Crystal record: TiFe3PtNi (Amm2)

This crystal was modelled from MnFe3PdNi (Pm; itself made from Fe2Ni by substitution) by replacing Pd by Pt, then replacing Mn by Ti.

The geometry is from PBEsol (VASP, 500 eV cutoff) under symmetry constraints. Values from the machine-learned potential MACE-MPA-0 follow a separate relaxation.

Computing times, on virtual CPUs of a shared Intel Xeon server
Method | k-points | One run
PBEsol (VASP) | 9×13×6 | 2.3 min on 8 CPUs
LAK (VASP) | 9×13×6 | 11 min on 8 CPUs
MACE-MPA-0 | n/a | under 1 s on 1 CPU
One run is the wall time to compute the 6-atom cell from scratch, at fixed geometry with those k-points, plus any analysis of its bands, orbitals and charges, which differs between methods.

The cell's proportions changed by 60% as it relaxed. The spins were started parallel, and another order may lie lower.

{"space_group": "Amm2 (No. 38)", "abc_angstrom": [3.558, 3.609, 11.406], "angles": [90, 90, 90], "sites": [["Ti", "2b", 0.5, 0, 0.1653], ["Fe", "2b", 0.5, 0, 0.8346], ["Fe", "2a", 0, 0, 0.6705], ["Fe", "2a", 0, 0, 0.336], ["Ni", "2a", 0, 0, 0.9937], ["Pt", "2b", 0.5, 0, 0.4999]]}

Property | Method and value
Formation energy (eV/atom) | MACE-MPA-0 gives −0.252
Volume per atom (Å³) | MACE-MPA-0 gives 12.98
Bulk modulus (GPa) | MACE-MPA-0 gives 173

At 0 K, MACE-MPA-0 finds no imaginary vibration in a supercell of 48 atoms.